Magnetic moments of KMo2Mn2O10 (C2/m)

The starting structure is Materials Project mp-1104584.

Method
VASP relaxed the atoms and the lattice in PBE+U, with PBE PAW potentials (O, K_sv, Mn_pv, Mo_pv), a 520 eV cutoff, Gaussian smearing of 0.05 eV, U = 3.9 eV on Mn d, U = 4.38 eV on Mo d and 5×5×3 k-points along the computed cell's own vectors. r2SCAN was run once at that geometry, with no U, from the same starting spins. The spins are collinear and spin–orbit coupling is left out, so no moment has an orbital part. An atom's moment is the part within a sphere round it, so the atoms' moments needn't add up to the cell's. In a test, such moments on V to Ni lay typically 0.2 to 0.4 μB from measured ordered moments. In a test, a search of spin orders like the one below ended with antiparallel spins for three in four known antiferromagnets, and with parallel ones for seven in eight ferromagnets.

Computing times, on virtual CPUs of a shared Intel Xeon server
Method | k-points | Work | Runs | Total CPU time
PBE+U (VASP) | 5×5×3 | 1 cell of 15 atoms, relaxed | 4 | 48 min
r2SCAN (VASP) | 5×5×3 | 1 cell of 15 atoms, fixed geometry | 1 | 34 min
A total includes any relaxation, mostly from another method's geometry, and further runs for band edges, spin states, other properties or references, whose cells and meshes can differ.

The PBE+U formation energy is against the pure elements, each relaxed by the same method but with no U on Mn or Mo. It includes the fitted corrections of Wang et al. (2021) that the Materials Project uses: −0.687 eV for each O, −1.668 eV for each Mn and −3.202 eV for each Mo. In a test on known compounds, such values lay typically 0.05 eV per atom from measured enthalpies, and over 0.18 in one case of ten. It doesn't show whether the crystal is stable against other compounds.

Structure
The crystal is monoclinic (C2/m). Its 15-atom cell in JSON:
{"lattice_angstrom": [[5.0604, -3.088, 0.0514], [5.0604, 3.088, 0.0514], [-3.8661, 0.0, 7.7746]], "species": ["O", "O", "O", "O", "O", "O", "O", "O", "O", "O", "K", "Mn", "Mn", "Mo", "Mo"], "fractional": [[0.3079, 0.3079, 0.9278], [0.6921, 0.6921, 0.0722], [0.8129, 0.8129, 0.5411], [0.1871, 0.1871, 0.4589], [0.1829, 0.7125, 0.2127], [0.2875, 0.8171, 0.7873], [0.8171, 0.2875, 0.7873], [0.7125, 0.1829, 0.2127], [0.8379, 0.8379, 0.8824], [0.1621, 0.1621, 0.1176], [0.5, 0.5, 0.5], [0.0, 0.5, 0.0], [0.5, 0.0, 0.0], [0.9382, 0.9382, 0.7511], [0.0618, 0.0618, 0.2489]]}

Spin moments in μB, in the same order of atoms:
PBE+U: −0.38 −0.38 0.00 0.00 −0.02 −0.02 −0.02 −0.02 0.03 0.03 0.00 3.81 3.81 0.08 0.08
r2SCAN: −0.29 −0.29 0.01 0.01 0.00 0.00 0.00 0.00 0.04 0.04 0.00 3.61 3.61 0.08 0.08

Results
Net spin moment of the 15-atom cell: PBE+U gives 7.00 μB, r2SCAN gives 7.00 μB
Formation energy: PBE+U gives −1.981 eV/atom
Volume: PBE+U gives 16.28 Å³ per atom

In PBE+U the state given has antiparallel spins that don't cancel, and a gap at the computed k-points. Its spins started with sizes of 5 μB on Mn and 1 μB on Mo. The crystal was first relaxed from a start with parallel spins, and one other pattern of signs was then tried at that geometry. The first state is the one given. The other had antiparallel spins that cancel, and lay 300 meV per atom of Mn above it. An order that wasn't tried may lie lower. The relaxation kept the symmetry of the atoms and their starting spins. Any distortions of under 0.02 Å were then averaged out.